HoFe4P2 (P42/mnm)

The starting structure is that of TmFe4Ge2 (Pnnm), with Tm replaced by Ho, and Ge replaced by P.

VASP relaxed the atoms and the lattice in PBE, with PBE PAW potentials (P, Fe_pv, Ho_3), a 520 eV cutoff, Gaussian smearing of 0.1 eV and 4×4×7 k-points along the computed cell's own vectors. The spins are collinear and spin–orbit coupling is left out, so no moment has an orbital part. An atom's moment is the part within a sphere round it, so the atoms' moments needn't add up to the cell's. In a test, such moments on V to Ni lay typically 0.2 to 0.4 μB from measured ordered moments. In a test, a search of spin orders like the one below ended with antiparallel spins for three in four known antiferromagnets, and with parallel ones for seven in eight ferromagnets.

Computing times, on virtual CPUs of a shared Intel Xeon server
Method | k-points | Work | Runs | Total CPU time
PBE (VASP) | 4×4×7 | 1 cell of 14 atoms, relaxed | 5 | 19 h
A total includes any relaxation, mostly from another method's geometry, and further runs for band edges, spin states, other properties or references, whose cells and meshes can differ.

The 4f electrons of Ho are frozen in the core, as in Ho³⁺, so no computed moment includes theirs. By Hund's rules the free ion has 10 μB, from spin and orbit together, and a crystal's field can lower that. The PBE formation energy is against the pure elements, each relaxed by the same method, and has no fitted corrections. In a test on known compounds, such values lay typically 0.05 eV per atom from measured enthalpies, and over 0.18 in one case of ten. It doesn't show whether the crystal is stable against other compounds.

The crystal is tetragonal, P42/mnm (No. 136), with a = 7.006 Å, c = 3.600 Å. These and the sites are of the conventional cell, and the computed one has 14 atoms.

Element | Site | Position | Spin moment in PBE, without the 4f electrons of Ho (μB)
P | 4g | 0.2204, 0.7796, 0 | −0.03
Fe | 8i | 0.0809, 0.3437, 0 | 0.92
Ho | 2b | 0, 0, 1/2 | −0.14

Property | Method and value
Net spin moment of the 14-atom cell, without the 4f electrons of Ho | PBE gives 6.78 μB
Formation energy | PBE gives −0.706 eV/atom
Volume | PBE gives 12.62 Å³ per atom

In PBE the state given has parallel spins, and no gap or one of under 0.1 eV. Its spins started with sizes of 3 μB on Fe. The crystal was first relaxed from a start with parallel spins, and two other patterns of signs were then tried at that geometry. The first state is the one given. The nearest other had antiparallel spins that cancel, and lay within 1 meV per atom of Fe of it, above or below. So small a difference leaves the true order open. The relaxation kept the symmetry of the atoms and their starting spins. Any distortions of under 0.02 Å were then averaged out. The crystal started in the space group Pnnm and ended in P42/mnm.